Relaxed structures: Ta2Mo3

The amount of Nb in Ta2Mo3 was varied, by putting it in place of one Mo atom (site 2 of 4) in cells of 20 and 10 atoms. In each cell the atoms and the lattice relaxed.

Ta2Mo3 (P4/mmm), relaxed in r2SCAN+SOC:
{"group": "P4/mmm", "cell": {"a": 3.201, "c": 16.043}, "sites": [["Mo", "1a", 0, 0, 0], ["Mo", "1d", 0.5, 0.5, 0.5], ["Mo", "2h", 0.5, 0.5, 0.0963], ["Mo", "2h", 0.5, 0.5, 0.298], ["Ta", "2g", 0, 0, 0.1986], ["Ta", "2g", 0, 0, 0.3993]]}

Ta2Mo3 (P4/mmm), relaxed in HSE06:
{"group": "P4/mmm", "cell": {"a": 3.191, "c": 16.004}, "sites": [["Mo", "1a", 0, 0, 0], ["Mo", "1d", 0.5, 0.5, 0.5], ["Mo", "2h", 0.5, 0.5, 0.0956], ["Mo", "2h", 0.5, 0.5, 0.2978], ["Ta", "2g", 0, 0, 0.1985], ["Ta", "2g", 0, 0, 0.3992]]}

Ta2Mo3 (P4/mmm), relaxed in HISS:
{"group": "P4/mmm", "cell": {"a": 3.185, "c": 15.976}, "sites": [["Mo", "1a", 0, 0, 0], ["Mo", "1d", 0.5, 0.5, 0.5], ["Mo", "2h", 0.5, 0.5, 0.0953], ["Mo", "2h", 0.5, 0.5, 0.2978], ["Ta", "2g", 0, 0, 0.1986], ["Ta", "2g", 0, 0, 0.3992]]}

Nb substituting for Mo (site 2 of 4) in Ta2Mo3 (P4/mmm), 8.33% Nb, relaxed in r2SCAN:
{"group": "I4/mmm", "cell": {"a": 4.532, "c": 32.214}, "sites": [["Mo", "2a", 0, 0, 0], ["Mo", "4d", 0, 0.5, 0.25], ["Mo", "4e", 0, 0, 0.1016], ["Mo", "4e", 0, 0, 0.2022], ["Mo", "4e", 0, 0, 0.2981], ["Mo", "4e", 0, 0, 0.3988], ["Nb", "2b", 0, 0, 0.5], ["Ta", "8g", 0, 0.5, 0.0516], ["Ta", "8g", 0, 0.5, 0.1512]]}

Nb substituting for Mo (site 2 of 4) in Ta2Mo3 (P4/mmm), 8.33% Nb, relaxed in PBEsol:
{"group": "I4/mmm", "cell": {"a": 4.502, "c": 32.01}, "sites": [["Mo", "2a", 0, 0, 0], ["Mo", "4d", 0, 0.5, 0.25], ["Mo", "4e", 0, 0, 0.1016], ["Mo", "4e", 0, 0, 0.2021], ["Mo", "4e", 0, 0, 0.2981], ["Mo", "4e", 0, 0, 0.3987], ["Nb", "2b", 0, 0, 0.5], ["Ta", "8g", 0, 0.5, 0.0515], ["Ta", "8g", 0, 0.5, 0.1513]]}

Nb substituting for Mo (site 2 of 4) in Ta2Mo3 (P4/mmm), 8.33% Nb, relaxed in r2SCAN+SOC:
{"group": "I4/mmm", "cell": {"a": 4.531, "c": 32.215}, "sites": [["Mo", "2a", 0, 0, 0], ["Mo", "4d", 0, 0.5, 0.25], ["Mo", "4e", 0, 0, 0.1017], ["Mo", "4e", 0, 0, 0.2022], ["Mo", "4e", 0, 0, 0.2981], ["Mo", "4e", 0, 0, 0.3988], ["Nb", "2b", 0, 0, 0.5], ["Ta", "8g", 0, 0.5, 0.0517], ["Ta", "8g", 0, 0.5, 0.1512]]}

Nb substituting for Mo (site 2 of 4) in Ta2Mo3 (P4/mmm), 8.33% Nb, relaxed in HSE06:
{"group": "I4/mmm", "cell": {"a": 4.517, "c": 32.134}, "sites": [["Mo", "2a", 0, 0, 0], ["Mo", "4d", 0, 0.5, 0.25], ["Mo", "4e", 0, 0, 0.1018], ["Mo", "4e", 0, 0, 0.2026], ["Mo", "4e", 0, 0, 0.2978], ["Mo", "4e", 0, 0, 0.3988], ["Nb", "2b", 0, 0, 0.5], ["Ta", "8g", 0, 0.5, 0.0518], ["Ta", "8g", 0, 0.5, 0.1513]]}

Nb substituting for Mo (site 2 of 4) in Ta2Mo3 (P4/mmm), 8.33% Nb, relaxed in HISS:
{"group": "I4/mmm", "cell": {"a": 4.511, "c": 32.102}, "sites": [["Mo", "2a", 0, 0, 0], ["Mo", "4d", 0, 0.5, 0.25], ["Mo", "4e", 0, 0, 0.1019], ["Mo", "4e", 0, 0, 0.2028], ["Mo", "4e", 0, 0, 0.2976], ["Mo", "4e", 0, 0, 0.3988], ["Nb", "2b", 0, 0, 0.5], ["Ta", "8g", 0, 0.5, 0.0522], ["Ta", "8g", 0, 0.5, 0.1514]]}

Nb substituting for Mo (site 2 of 4) in Ta2Mo3 (P4/mmm), 16.7% Nb, relaxed in r2SCAN:
10
Lattice="3.2097 0 0 0 3.2097 0 0 0 16.2035" pbc="T T T"
Mo 0 0 0
Mo 1.605 1.605 1.54
Ta 0 0 3.176
Mo 1.605 1.605 4.787
Ta 0 0 6.366
Nb 1.605 1.605 8.102
Ta 0 0 9.838
Mo 1.605 1.605 11.417
Ta 0 0 13.028
Mo 1.605 1.605 14.663

Nb substituting for Mo (site 2 of 4) in Ta2Mo3 (P4/mmm), 16.7% Nb, relaxed in PBEsol:
10
Lattice="3.1897 0 0 0 3.1897 0 0 0 16.0739" pbc="T T T"
Mo 0 0 0
Mo 1.595 1.595 1.532
Ta 0 0 3.152
Mo 1.595 1.595 4.752
Ta 0 0 6.328
Nb 1.595 1.595 8.037
Ta 0 0 9.745
Mo 1.595 1.595 11.322
Ta 0 0 12.922
Mo 1.595 1.595 14.542

Nb substituting for Mo (site 2 of 4) in Ta2Mo3 (P4/mmm), 16.7% Nb, relaxed in r2SCAN+SOC:
10
Lattice="3.2093 0 0 0 3.2093 0 0 0 16.2056" pbc="T T T"
Mo 0 0 0
Mo 1.605 1.605 1.54
Ta 0 0 3.175
Mo 1.605 1.605 4.787
Ta 0 0 6.364
Nb 1.605 1.605 8.103
Ta 0 0 9.842
Mo 1.605 1.605 11.419
Ta 0 0 13.03
Mo 1.605 1.605 14.665

Nb substituting for Mo (site 2 of 4) in Ta2Mo3 (P4/mmm), 16.7% Nb, relaxed in HSE06:
10
Lattice="3.1968 0 0 0 3.1968 0 0 0 16.2135" pbc="T T T"
Mo 0 0 0
Mo 1.598 1.598 1.528
Ta 0 0 3.169
Mo 1.598 1.598 4.78
Ta 0 0 6.346
Nb 1.598 1.598 8.107
Ta 0 0 9.867
Mo 1.598 1.598 11.433
Ta 0 0 13.045
Mo 1.598 1.598 14.685

Nb substituting for Mo (site 2 of 4) in Ta2Mo3 (P4/mmm), 16.7% Nb, relaxed in HISS:
10
Lattice="3.1926 0 0 0 3.1926 0 0 0 16.2173" pbc="T T T"
Mo 0 0 0
Mo 1.596 1.596 1.52
Ta 0 0 3.165
Mo 1.596 1.596 4.775
Ta 0 0 6.329
Nb 1.596 1.596 8.109
Ta 0 0 9.888
Mo 1.596 1.596 11.442
Ta 0 0 13.053
Mo 1.596 1.596 14.697
